Computed properties of Sc2InAl3N6 (P3m1)

Sc2InAl3N6 was built from GaAlN2 (P3m1; itself made from GaN by substitution) by replacing Ga by In, then replacing 66.7% of the In by Sc in an ordered pattern.

Method
PBE: plane-wave DFT, gave the structure
MACE-MPA-0: machine-learned potential, relaxed for itself

Computing times, on virtual CPUs of a shared Intel Xeon (Granite Rapids) server
Method | k-points | One run
PBE | 9×9×2 | 51 s on 1 CPU
MACE-MPA-0 | n/a | under 1 s on 1 CPU
One run is the wall time to compute the 12-atom cell from scratch, at fixed geometry with those k-points, plus any analysis of its bands, orbitals and charges, which differs between methods.

Structure
data_Sc2InAl3N6
_symmetry_space_group_name_H-M 'P3m1'
_symmetry_Int_Tables_number 156
_cell_length_a 3.333
_cell_length_b 3.333
_cell_length_c 15.973
_cell_angle_alpha 90
_cell_angle_beta 90
_cell_angle_gamma 120
loop_
_atom_site_label
_atom_site_fract_x
_atom_site_fract_y
_atom_site_fract_z
N1 0.3333 0.6667 0.2862
N2 0 0 0.135
N3 0.3333 0.6667 0.6121
N4 0 0 0.4362
N5 0.3333 0.6667 0.9826
N6 0 0 0.8044
Al1 0.3333 0.6667 0.1668
Al2 0 0 0.318
Al3 0 0 0.0159
Sc1 0.3333 0.6667 0.4788
In1 0 0 0.6661
Sc2 0.3333 0.6667 0.8479

Properties
Property | Method and value
Band gap (eV) | PBE gives 1.62
Formation energy (eV/atom) | PBE gives −1.110, MACE-MPA-0 gives −1.197
Volume per atom (Å³) | PBE gives 12.80, MACE-MPA-0 gives 12.73
Mean static permittivity | PBE gives 11.7
Bulk modulus (GPa) | PBE gives 156, MACE-MPA-0 gives 156
Harmonic-mean electron mass (m_e) | PBE gives 0.332

In PBE the gap is direct; the valence edge is mainly N p.

Stability
At 0 K, PBE finds no imaginary vibration at the zone centre. Its PBE energy of mixing from InAlN2 and ScAlN2 in the P3m1 structure is +13 meV/atom.